Computed properties of GaAlSiO (P3m1)

GaAlSiO was built from GaAlCO (P3m1; itself made from GaN by substitution) by replacing C by Si.

Method
We optimised the atoms and lattice with plane-wave PBEsol in VASP, keeping the symmetry. For comparison we relaxed it with the machine-learned potential MACE-MPA-0.

Computing times, on virtual CPUs of a shared server
Method | k-points | One run
PBEsol (VASP) | 13×13×7 | 2.5 min on 1 CPU
TPSS (VASP) | 13×13×7 | 2.7 min on 4 CPUs
MACE-MPA-0 | n/a | under 1 s on 1 CPU
One run is the wall time to compute the 4-atom cell from scratch, at fixed geometry with those k-points, plus any analysis of its bands, orbitals and charges, which differs between methods.

A machine-learned potential finds that this structure, once disturbed, distorts and gains at least 193 meV per atom. The density of states is a broadened average over interpolated bands, and can be 20% or more from the value at the Fermi level itself.

Structure
The crystal is trigonal (P3m1). Its primitive cell in fractional coordinates:
a, b, c = 3.847, 3.847, 5.49 Å; α, β, γ = 90°, 90°, 120°
Si 0.6667 0.3333 0.3822
O 0 0 0.8781
Al 0 0 0.5505
Ga 0.6667 0.3333 0.9392

Stability
At 0 K, MACE-MPA-0 finds it unstable, with imaginary vibration at the zone centre (down to 104i cm⁻¹).

Properties
Property | PBEsol | MACE-MPA-0
Formation energy (eV/atom) | −0.503 | −0.627
Volume per atom (Å³) | 17.59 | 18.54
Density of states within 0.4 eV of E_F (states/eV per atom) | 0.36 | n/a

It has no band gap in PBEsol.